NbCr3Ni2C (Fd-3m)

The starting structure is that of Nb4Co2C (Fd-3m), with the Nb on one of its sites replaced by Cr, and Co replaced by Ni.

Method
VASP relaxed the atoms and the lattice in PBE, with PBE PAW potentials (C, Cr_pv, Ni_pv, Nb_pv), a 520 eV cutoff, Gaussian smearing of 0.1 eV and 4×4×4 k-points along the computed cell's own vectors. The spins are collinear and spin–orbit coupling is left out, so no moment has an orbital part. An atom's moment is the part within a sphere round it, so the atoms' moments needn't add up to the cell's.

Computing times, on virtual CPUs of a shared server
Method | k-points | Work | Runs | Total CPU time
PBE (VASP) | 4×4×4 | 1 cell of 28 atoms, relaxed | 3 | 2.1 h
A total includes any relaxation, mostly from another method's geometry, and further runs for band edges, spin states, other properties or references, whose cells and meshes can differ.

The PBE formation energy is against the pure elements, each relaxed by the same method, and has no fitted corrections. In a test on known compounds, such values lay typically 0.05 eV per atom from measured enthalpies, and over 0.18 in one case of ten.

Structure
The crystal is cubic, Fd-3m (No. 227, origin choice 1), with a = 10.934 Å. These and the sites are of the conventional cell, and the computed one has 28 atoms.

Element | Site | Position | Spin moment in PBE (μB)
C | 16c | 0.1250, 0.1250, 0.1250 | 0.00
Cr | 48f | 0, 0, 0.1748 | 0.00
Ni | 32e | 0.0880, 0.0880, 0.4120 | 0.00
Nb | 16d | 0.1250, 0.1250, 0.6250 | 0.00

Results
Net spin moment of the 28-atom cell: PBE gives 0.00 μB
Formation energy: PBE gives 0.041 eV/atom
Volume: PBE gives 11.67 Å³ per atom

In PBE the state given has no atom with a moment of 0.1 μB or more, and no gap or one of under 0.1 eV. Its spins started with sizes of 3 μB on Cr and 1.5 μB on Ni. The crystal was relaxed from a start with parallel spins. No antiparallel start was tried, and one might keep its moments. The relaxation kept the symmetry of the atoms and their starting spins. Any distortions of under 0.02 Å were then averaged out.

As the formation energy is positive, the crystal is unstable against its elements in this method.